Relaxed structures: HfZrNbN3

A uniaxial stress strained HfZrNbN3 along [0001]. Positive strain is tensile. The atoms and the rest of the lattice relaxed, so that the only stress is the imposed one.

HfZrNbN3 (P3m1), relaxed in PBEsol (VASP):
{"group": "P3m1", "cell": {"a": 3.16, "c": 7.762}, "sites": [["Hf", "1c", "2/3", "1/3", 0.3386], ["N", "1a", 0, 0, 0.5003], ["N", "1b", "1/3", "2/3", 0.1731], ["N", "1c", "2/3", "1/3", 0.8262], ["Nb", "1b", "1/3", "2/3", 0.6664], ["Zr", "1a", 0, 0, 0.9954]]}

HfZrNbN3 (P3m1), +1.5% uniaxial strain along [0001], relaxed in PBEsol (VASP):
{"group": "P3m1", "cell": {"a": 3.146, "c": 7.879}, "sites": [["Hf", "1c", "2/3", "1/3", 0.3383], ["N", "1a", 0, 0, 0.4998], ["N", "1b", "1/3", "2/3", 0.1735], ["N", "1c", "2/3", "1/3", 0.8263], ["Nb", "1b", "1/3", "2/3", 0.6662], ["Zr", "1a", 0, 0, 0.9959]]}

HfZrNbN3 (P3m1), +3% uniaxial strain along [0001], relaxed in PBEsol (VASP):
{"group": "P3m1", "cell": {"a": 3.132, "c": 7.995}, "sites": [["Hf", "1c", "2/3", "1/3", 0.338], ["N", "1a", 0, 0, 0.4993], ["N", "1b", "1/3", "2/3", 0.1739], ["N", "1c", "2/3", "1/3", 0.8264], ["Nb", "1b", "1/3", "2/3", 0.6659], ["Zr", "1a", 0, 0, 0.9965]]}

HfZrNbN3 (P3m1), +4.5% uniaxial strain along [0001], relaxed in PBEsol (VASP):
{"group": "P3m1", "cell": {"a": 3.118, "c": 8.111}, "sites": [["Hf", "1c", "2/3", "1/3", 0.3376], ["N", "1a", 0, 0, 0.4988], ["N", "1b", "1/3", "2/3", 0.1744], ["N", "1c", "2/3", "1/3", 0.8264], ["Nb", "1b", "1/3", "2/3", 0.6656], ["Zr", "1a", 0, 0, 0.9971]]}

HfZrNbN3 (P3m1), +4.5% uniaxial strain along [0001], other dimensions held, relaxed in PBEsol (VASP):
{"group": "P3m1", "cell": {"a": 3.16, "c": 8.111}, "sites": [["Hf", "1c", "2/3", "1/3", 0.3381], ["N", "1a", 0, 0, 0.4986], ["N", "1b", "1/3", "2/3", 0.1746], ["N", "1c", "2/3", "1/3", 0.8264], ["Nb", "1b", "1/3", "2/3", 0.6659], ["Zr", "1a", 0, 0, 0.9965]]}
